Trigonal Sn4SSe6Te from first principles

This crystal was built from Pt4SSe6Te (P3m1; itself made from PtSe2 by substitution) by replacing Pt by Sn.

How was it computed?
Structure relaxed by r2SCAN+D3(BJ) in our DFT code. Also run on that structure: PBEsol (Quantum ESPRESSO). Relaxed separately: the hybrid HSE06+D3(BJ) (our DFT code) and rVV10 (our DFT code).

Computing times, on virtual CPUs of a shared Intel Xeon server
Method | k-points | One run
r2SCAN+D3(BJ) (our DFT code) | 10×10×2 | 2.3 min on 2 CPUs
rVV10 (our DFT code) | 10×10×2 | 3.4 min on 1 CPU
PBEsol (Quantum ESPRESSO) | 10×10×2 | not given
r2SCAN+SOC (our DFT code) | 10×10×2 | 3.6 min on 4 CPUs
HSE06+D3(BJ) (our DFT code) | 10×10×2 | 4.6 min on 12 CPUs
One run is the wall time to compute the 12-atom cell from scratch, at fixed geometry with those k-points, plus any analysis of its bands, orbitals and charges, which differs between methods.

The formation energy's elemental references include the S8 molecule. HSE06+D3(BJ) (our DFT code): In tests on layered crystals, this functional made a layer's own lattice about 1% too small, and put the layers about 3% too close. HSE06+D3(BJ) tends to make a metal's bands too wide and its moments too large, so a GGA is often nearer to measurement. The density of states is a broadened average over interpolated bands, and can be 20% or more from the value at the Fermi level itself.

Where are the atoms?
The crystal is trigonal (P3m1). Its primitive cell in extended XYZ format, in Å:
12
Lattice="3.8333 0 0 -1.9167 3.3198 0 0 0 25.0805" pbc="T T T"
S 0 2.213 1.446
Se 1.917 1.107 4.4
Se 1.917 1.107 11.1
Se 1.917 1.107 17.321
Se 0 2.213 14.249
Se 1.917 1.107 23.548
Se 0 2.213 20.465
Te 0 2.213 7.843
Sn 0 0 0.03
Sn 0 0 5.97
Sn 0 0 12.68
Sn 0 0 18.893

What does the calculation predict?
Property | r2SCAN+D3(BJ) | HSE06+D3(BJ) | rVV10 | PBEsol
Formation energy (eV/atom) | −0.404 | −0.408 | −0.283 | n/a
Volume per atom (Å³) | 26.60 | 24.89 | 27.34 | n/a
Bulk modulus (GPa) | 32 | n/a | 34 | n/a
Density of states within 0.4 eV of E_F (states/eV per atom) | 0.13 | 0.09 | 0.25 | 0.17
Shear modulus (GPa) | 18 | n/a | 14 | n/a
Highest phonon at Γ (cm⁻¹) | n/a | n/a | 271 | n/a

It has no band gap in r2SCAN+D3(BJ), and the states at the Fermi level are mainly Te p and Se p. It has none in HSE06+D3(BJ) either.

What is known of its stability?
At 0 K, rVV10 finds no imaginary vibration at the zone centre.